In2BiSe4 (P4/nnc)

This crystal was derived from Ga2BiSe4 (P4/nnc) by replacing Ga by In.

VASP relaxed the cell in r2SCAN, with PBE PAW potentials (Se, In_d, Bi_d), a 450 eV cutoff, Gaussian smearing of 0.02 eV. That geometry also served for the hybrid HSEsol (VASP). A copy was also relaxed with PBEsol (VASP) and the machine-learned potential SevenNet-l3i5.

Computing times, on virtual CPUs of a shared Intel Xeon server
Method | k-points | One run
r2SCAN (VASP) | 3×3×2 | not given
r2SCAN (GPAW) | 3×3×2 | 44 min on 8 CPUs
PBEsol (VASP) | 3×3×2 | not given
MS2 (VASP) | 3×3×2 | not given
HSEsol (VASP) | 2×2×1 | not given
SevenNet-l3i5 | n/a | under 1 s on 1 CPU
One run is the wall time to compute the 28-atom cell from scratch, at fixed geometry with those k-points, plus any analysis of its bands, orbitals and charges, which differs between methods.

Spin-orbit coupling is left out of the properties listed below, though the crystal holds Bi.

{"space_group": "P4/nnc (No. 126, origin choice 1)", "abc_angstrom": [7.992, 7.992, 13.72], "angles": [90, 90, 90], "sites": [["In", "4d", 0, 0.5, 0.25], ["In", "4c", 0, 0.5, 0], ["Se", "16k", 0.177, 0.3271, 0.1243], ["Bi", "4e", 0, 0, 0.1167]]}

In has 4 Se at 2.61 to 2.62 Å.

Property | r2SCAN | HSEsol | PBEsol | SevenNet-l3i5
Band gap (eV) | 1.97 | 2.23 | 1.49 | n/a
Formation energy (eV/atom) | −0.608 | n/a | −0.449 | −0.481
Volume per atom (Å³) | 31.29 | n/a | 29.58 | 32.38
Bulk modulus (GPa) | n/a | n/a | n/a | 16
Harmonic-mean electron mass (m_e) | 0.325 | n/a | 0.281 | n/a
Harmonic-mean hole mass (m_e) | 1.48 | n/a | 0.65 | n/a

In r2SCAN the gap is indirect; the valence edge is mainly Se p and Bi p; the conduction edge is mainly Se p, In s and Bi p.

At 0 K, SevenNet-l3i5 finds no imaginary vibration at the zone centre.